Relaxed structures: Zn4SSe3

Films of Zn4SSe3 with (11-20) faces were cut to different thicknesses. Each has the bulk's composition, and bare surfaces. The in-plane lattice was held at the bulk's, and all atoms relaxed.

Zn4SSe3 (P3m1), relaxed in HSE06:
{"group": "P3m1", "cell": {"a": 3.979, "c": 13.049}, "sites": [["S", "1a", 0, 0, 0.9383], ["Se", "1a", 0, 0, 0.437], ["Se", "1c", "2/3", "1/3", 0.1822], ["Se", "1c", "2/3", "1/3", 0.6918], ["Zn", "1a", 0, 0, 0.2478], ["Zn", "1a", 0, 0, 0.758], ["Zn", "1c", "2/3", "1/3", 0.5026], ["Zn", "1c", "2/3", "1/3", 0.9925]]}

Zn4SSe3 (P3m1), relaxed in r2SCAN+D3(BJ)-ATM:
{"group": "P3m1", "cell": {"a": 3.935, "c": 12.934}, "sites": [["S", "1a", 0, 0, 0.9382], ["Se", "1a", 0, 0, 0.4368], ["Se", "1c", "2/3", "1/3", 0.182], ["Se", "1c", "2/3", "1/3", 0.6916], ["Zn", "1a", 0, 0, 0.2479], ["Zn", "1a", 0, 0, 0.7582], ["Zn", "1c", "2/3", "1/3", 0.5028], ["Zn", "1c", "2/3", "1/3", 0.9924]]}

The (11-20) surface of Zn4SSe3 (P3m1), 3.9 Å film, relaxed in HSE06:
16
Lattice="13.0508 0 0 0 6.891 0 0 0 14.9642" pbc="T T F"
Se 7.459 3.423 6.288
Se 4.178 5.717 6.284
Se 10.741 5.719 6.289
S 0.944 3.524 6.518
Zn 9.68 3.744 7.131
Zn 6.398 5.4 7.13
Zn 12.962 5.448 7.136
Zn 3.103 3.776 7.181
Zn 3.103 0.331 7.783
Zn 9.68 0.298 7.833
Zn 6.398 1.955 7.834
Zn 12.962 2.003 7.828
S 0.944 0.079 8.446
Se 4.178 2.271 8.68
Se 10.741 2.274 8.675
Se 7.459 6.869 8.676

The (11-20) surface of Zn4SSe3 (P3m1), 3.9 Å film, relaxed in PBEsol:
16
Lattice="12.907 0 0 0 6.8034 0 0 0 14.9642" pbc="T T F"
Se 7.379 3.39 6.279
Se 4.133 5.633 6.278
Se 10.625 5.636 6.281
S 0.934 3.489 6.507
Zn 9.573 3.687 7.149
Zn 6.327 5.34 7.149
Zn 3.066 3.719 7.197
Zn 12.818 5.39 7.151
Zn 3.066 0.318 7.767
Zn 9.573 0.285 7.815
Zn 6.327 1.938 7.815
Zn 12.818 1.989 7.813
S 0.934 0.087 8.457
Se 4.133 2.232 8.686
Se 10.625 2.234 8.684
Se 7.379 6.792 8.685

The (11-20) surface of Zn4SSe3 (P3m1), 3.9 Å film, relaxed in r2SCAN:
16
Lattice="12.9827 0 0 0 6.8444 0 0 0 14.9642" pbc="T T F"
Se 7.422 3.399 6.29
Se 4.158 5.677 6.288
Se 10.687 5.679 6.292
S 0.94 3.503 6.52
Zn 9.628 3.717 7.138
Zn 6.364 5.363 7.137
Zn 12.893 5.414 7.142
Zn 3.085 3.751 7.187
Zn 3.085 0.328 7.777
Zn 9.628 0.294 7.826
Zn 6.364 1.941 7.827
Zn 12.893 1.992 7.822
S 0.94 0.081 8.444
Se 4.158 2.255 8.676
Se 10.687 2.257 8.673
Se 7.422 6.822 8.674

The (11-20) surface of Zn4SSe3 (P3m1), 5.9 Å film, relaxed in HSE06:
24
Lattice="13.0508 0 0 0 6.891 0 0 0 16.9283" pbc="T T F"
Se 7.383 3.312 6.306
Se 4.063 5.87 6.311
Se 10.703 5.874 6.314
S 0.866 3.383 6.483
Zn 9.654 3.801 6.835
Zn 6.334 5.382 6.838
Zn 3.052 3.792 6.864
Zn 12.955 5.391 6.915
Zn 0.202 2.305 8.464
Se 4.143 2.304 8.464
Zn 6.676 2.347 8.464
Se 10.72 2.317 8.464
Zn 3.307 6.828 8.464
Se 7.427 6.85 8.464
Zn 9.956 6.827 8.464
S 0.891 6.866 8.464
Zn 12.955 5.391 10.014
Zn 3.052 3.792 10.065
Zn 9.654 3.801 10.093
Zn 6.334 5.382 10.09
S 0.866 3.383 10.445
Se 7.383 3.312 10.622
Se 4.063 5.87 10.617
Se 10.703 5.874 10.614

The (11-20) surface of Zn4SSe3 (P3m1), 5.9 Å film, relaxed in PBEsol:
24
Lattice="12.907 0 0 0 6.8034 0 0 0 16.9283" pbc="T T F"
Se 7.304 3.264 6.317
Se 4.019 5.804 6.323
Se 10.588 5.807 6.325
S 0.856 3.332 6.493
Zn 3.013 3.758 6.917
Zn 9.544 3.764 6.887
Zn 6.259 5.303 6.89
Zn 12.808 5.312 6.966
Zn 0.202 2.288 8.464
Se 4.107 2.256 8.464
Zn 6.603 2.343 8.464
Se 10.611 2.267 8.464
Zn 3.267 6.719 8.464
Zn 9.845 6.715 8.464
S 0.889 6.796 8.464
Se 7.354 6.783 8.464
Zn 3.013 3.758 10.011
Zn 9.544 3.764 10.042
Zn 6.259 5.303 10.038
Zn 12.808 5.312 9.962
S 0.856 3.332 10.435
Se 7.304 3.264 10.611
Se 4.019 5.804 10.605
Se 10.588 5.807 10.603

The (11-20) surface of Zn4SSe3 (P3m1), 5.9 Å film, relaxed in r2SCAN:
24
Lattice="12.9827 0 0 0 6.8444 0 0 0 16.9283" pbc="T T F"
Se 7.347 3.29 6.315
Se 4.044 5.831 6.321
Se 10.651 5.834 6.324
S 0.863 3.359 6.492
Zn 3.033 3.774 6.893
Zn 9.601 3.781 6.863
Zn 6.297 5.341 6.866
Zn 12.885 5.349 6.943
Zn 0.199 2.293 8.464
Se 4.126 2.281 8.464
Zn 6.64 2.341 8.464
Se 10.668 2.292 8.464
S 0.89 6.828 8.464
Zn 3.287 6.774 8.464
Se 7.392 6.812 8.464
Zn 9.902 6.771 8.464
Zn 3.033 3.774 10.036
Zn 12.885 5.349 9.985
Zn 9.601 3.781 10.066
Zn 6.297 5.341 10.062
S 0.863 3.359 10.436
Se 7.347 3.29 10.613
Se 4.044 5.831 10.607
Se 10.651 5.834 10.605

The (11-20) surface of Zn4SSe3 (P3m1), 7.9 Å film, relaxed in HSE06:
32
Lattice="13.0508 0 0 0 6.891 0 0 0 18.8925" pbc="T T F"
Se 4.055 5.835 6.248
Se 7.379 3.346 6.259
Se 10.696 5.834 6.261
S 0.849 3.424 6.508
Zn 9.628 3.805 6.911
Zn 6.301 5.373 6.898
Zn 3.024 3.814 6.953
Zn 12.909 5.401 7.022
Zn 6.61 2.312 8.322
Zn 3.264 6.863 8.312
Zn 9.895 6.86 8.314
Zn 0.165 2.287 8.399
Se 4.111 2.3 8.492
Se 10.708 2.303 8.487
S 0.882 6.885 8.489
Se 7.403 6.86 8.466
S 0.882 3.439 10.403
Se 7.403 3.414 10.426
Se 4.111 5.746 10.4
Se 10.708 5.749 10.406
Zn 0.165 5.732 10.494
Zn 3.264 3.418 10.581
Zn 9.895 3.414 10.579
Zn 6.61 5.758 10.57
Zn 3.024 0.369 11.94
Zn 12.909 1.956 11.871
Zn 9.628 0.36 11.982
Zn 6.301 1.928 11.995
S 0.849 6.87 12.384
Se 4.055 2.39 12.645
Se 10.696 2.389 12.632
Se 7.379 6.792 12.633

The (11-20) surface of Zn4SSe3 (P3m1), 7.9 Å film, relaxed in PBEsol:
32
Lattice="12.907 0 0 0 6.8034 0 0 0 18.8925" pbc="T T F"
Se 7.301 3.297 6.284
Se 4.011 5.768 6.271
Se 10.579 5.767 6.282
S 0.836 3.375 6.539
Zn 2.983 3.782 7.014
Zn 9.518 3.769 6.969
Zn 6.224 5.292 6.954
Zn 12.759 5.325 7.078
Zn 6.538 2.301 8.341
Zn 3.228 6.76 8.329
Zn 9.786 6.754 8.331
Zn 0.167 2.268 8.427
S 0.878 0.005 8.5
Se 4.072 2.26 8.507
Se 10.597 2.26 8.501
Se 7.326 6.784 8.478
S 0.878 3.407 10.392
Se 7.326 3.382 10.414
Se 4.072 5.662 10.386
Se 10.597 5.662 10.391
Zn 0.167 5.669 10.466
Zn 3.228 3.358 10.563
Zn 9.786 3.352 10.561
Zn 6.538 5.702 10.551
Zn 12.759 1.923 11.814
Zn 2.983 0.38 11.878
Zn 9.518 0.368 11.923
Zn 6.224 1.89 11.939
S 0.836 6.777 12.354
Se 4.011 2.366 12.622
Se 10.579 2.365 12.61
Se 7.301 6.699 12.609

The (11-20) surface of Zn4SSe3 (P3m1), 7.9 Å film, relaxed in r2SCAN:
32
Lattice="12.9827 0 0 0 6.8444 0 0 0 18.8925" pbc="T T F"
Se 7.343 3.322 6.277
Se 4.036 5.797 6.264
Se 10.643 5.796 6.277
S 0.845 3.4 6.528
Zn 9.575 3.786 6.94
Zn 6.264 5.33 6.926
Zn 3.004 3.797 6.984
Zn 12.838 5.36 7.051
Zn 6.575 2.304 8.333
Zn 3.246 6.81 8.322
Zn 9.843 6.805 8.324
Zn 0.164 2.276 8.413
Se 4.093 2.28 8.496
Se 10.655 2.282 8.491
S 0.88 6.843 8.493
Se 7.367 6.818 8.47
S 0.88 3.421 10.4
Se 7.367 3.396 10.423
Se 4.093 5.702 10.396
Se 10.655 5.704 10.401
Zn 0.164 5.698 10.48
Zn 3.246 3.388 10.57
Zn 9.843 3.383 10.569
Zn 6.575 5.726 10.559
Zn 12.838 1.938 11.842
Zn 3.004 0.375 11.908
Zn 9.575 0.364 11.952
Zn 6.264 1.908 11.966
S 0.845 6.822 12.365
Se 4.036 2.375 12.628
Se 10.643 2.374 12.615
Se 7.343 6.744 12.616

The (11-20) surface of Zn4SSe3 (P3m1), 9.8 Å film, relaxed in HSE06:
40
Lattice="13.0508 0 0 0 6.891 0 0 0 20.8566" pbc="T T F"
Se 7.358 3.34 6.25
Se 4.027 5.852 6.254
Se 10.682 5.852 6.27
S 0.821 3.418 6.529
Zn 3.001 3.818 6.909
Zn 9.612 3.813 6.861
Zn 6.28 5.372 6.853
Zn 12.891 5.401 7.021
Zn 6.603 2.32 8.338
Zn 3.249 6.856 8.347
Zn 9.888 6.852 8.348
Zn 0.151 2.298 8.449
Se 4.108 2.288 8.416
Se 10.7 2.294 8.416
Se 7.396 6.869 8.405
S 0.869 0.003 8.487
S 0.877 3.433 10.428
Zn 3.249 3.422 10.428
Se 7.391 3.416 10.428
Zn 9.87 3.43 10.428
Zn 0.162 5.729 10.428
Zn 6.561 5.743 10.428
Se 4.077 5.756 10.428
Se 10.714 5.754 10.428
S 0.869 0.003 12.369
Zn 0.151 2.298 12.407
Se 4.108 2.288 12.441
Se 10.7 2.294 12.441
Zn 6.603 2.32 12.519
Zn 3.249 6.856 12.51
Se 7.396 6.869 12.452
Zn 9.888 6.852 12.509
Zn 12.891 5.401 13.836
Zn 3.001 3.818 13.948
Zn 9.612 3.813 13.995
Zn 6.28 5.372 14.003
S 0.821 3.418 14.327
Se 7.358 3.34 14.606
Se 4.027 5.852 14.603
Se 10.682 5.852 14.587

The (11-20) surface of Zn4SSe3 (P3m1), 9.8 Å film, relaxed in PBEsol:
40
Lattice="12.907 0 0 0 6.8034 0 0 0 20.8566" pbc="T T F"
Se 7.28 3.29 6.287
Se 3.983 5.786 6.291
Se 10.567 5.785 6.306
S 0.808 3.369 6.57
Zn 9.501 3.778 6.934
Zn 6.203 5.29 6.926
Zn 2.96 3.787 6.985
Zn 12.741 5.324 7.096
Se 4.068 2.249 8.443
Zn 6.529 2.305 8.364
Se 10.588 2.253 8.442
Zn 9.777 6.749 8.375
Zn 3.209 6.756 8.373
Se 7.319 6.792 8.432
S 0.864 0.013 8.517
Zn 0.15 2.276 8.481
S 0.871 3.393 10.428
Zn 3.213 3.375 10.428
Se 7.315 3.376 10.428
Zn 9.764 3.382 10.428
Zn 0.165 5.654 10.428
Se 4.036 5.681 10.428
Zn 6.489 5.674 10.428
Se 10.603 5.677 10.428
S 0.864 0.013 12.339
Se 4.068 2.249 12.413
Zn 0.15 2.276 12.376
Se 10.588 2.253 12.414
Se 7.319 6.792 12.425
Zn 6.529 2.305 12.492
Zn 9.777 6.749 12.482
Zn 3.209 6.756 12.484
Zn 12.741 5.324 13.76
Zn 2.96 3.787 13.871
Zn 9.501 3.778 13.922
Zn 6.203 5.29 13.931
S 0.808 3.369 14.287
Se 7.28 3.29 14.57
Se 3.983 5.786 14.566
Se 10.567 5.785 14.551

The (11-20) surface of Zn4SSe3 (P3m1), 9.8 Å film, relaxed in r2SCAN:
40
Lattice="12.9827 0 0 0 6.8444 0 0 0 20.8566" pbc="T T F"
Se 7.323 3.317 6.274
Se 4.008 5.814 6.277
Se 10.63 5.813 6.292
S 0.818 3.394 6.554
Zn 2.982 3.801 6.95
Zn 9.559 3.793 6.9
Zn 6.243 5.33 6.891
Zn 12.821 5.36 7.059
Se 4.089 2.269 8.43
Zn 6.567 2.311 8.352
Se 10.647 2.273 8.43
Zn 3.229 6.805 8.361
Se 7.359 6.827 8.418
Zn 9.835 6.799 8.361
S 0.867 0.008 8.502
Zn 0.149 2.285 8.465
S 0.874 3.412 10.428
Zn 3.231 3.397 10.428
Se 7.355 3.394 10.428
Zn 9.818 3.404 10.428
Zn 0.161 5.69 10.428
Se 4.058 5.716 10.428
Zn 6.526 5.707 10.428
Se 10.66 5.713 10.428
S 0.867 0.008 12.355
Zn 0.149 2.285 12.391
Se 4.089 2.269 12.427
Se 10.647 2.273 12.427
Se 7.359 6.827 12.438
Zn 6.567 2.311 12.505
Zn 3.229 6.805 12.496
Zn 9.835 6.799 12.495
Zn 12.821 5.36 13.797
Zn 2.982 3.801 13.907
Zn 9.559 3.793 13.957
Zn 6.243 5.33 13.965
S 0.818 3.394 14.303
Se 7.323 3.317 14.583
Se 4.008 5.814 14.58
Se 10.63 5.813 14.564

The (11-20) surface of Zn4SSe3 (P3m1), 9.8 Å film, relaxed in r2SCAN+D3(BJ)-ATM:
40
Lattice="12.9347 0 0 0 6.8163 0 0 0 20.8566" pbc="T T F"
Se 7.293 3.294 6.277
Se 3.991 5.799 6.281
Se 10.589 5.798 6.296
S 0.812 3.372 6.557
Zn 9.524 3.779 6.906
Zn 6.22 5.306 6.898
Zn 2.971 3.787 6.956
Zn 12.773 5.337 7.066
Se 4.076 2.262 8.437
Zn 6.544 2.3 8.358
Se 10.609 2.266 8.437
Zn 3.218 6.778 8.367
Se 7.334 6.797 8.426
Zn 9.799 6.772 8.368
S 0.865 0.006 8.509
Zn 0.149 2.273 8.472
S 0.871 3.396 10.428
Zn 3.219 3.385 10.428
Se 7.328 3.378 10.428
Zn 9.781 3.393 10.428
Zn 0.161 5.664 10.428
Se 4.044 5.694 10.428
Zn 6.501 5.681 10.428
Se 10.623 5.692 10.428
S 0.865 0.006 12.347
Zn 0.149 2.273 12.384
Se 4.076 2.262 12.419
Se 10.609 2.266 12.42
Se 7.334 6.797 12.431
Zn 6.544 2.3 12.498
Zn 3.218 6.778 12.489
Zn 9.799 6.772 12.488
Zn 12.773 5.337 13.79
Zn 2.971 3.787 13.9
Zn 9.524 3.779 13.95
Zn 6.22 5.306 13.958
S 0.812 3.372 14.299
Se 7.293 3.294 14.58
Se 3.991 5.799 14.576
Se 10.589 5.798 14.561
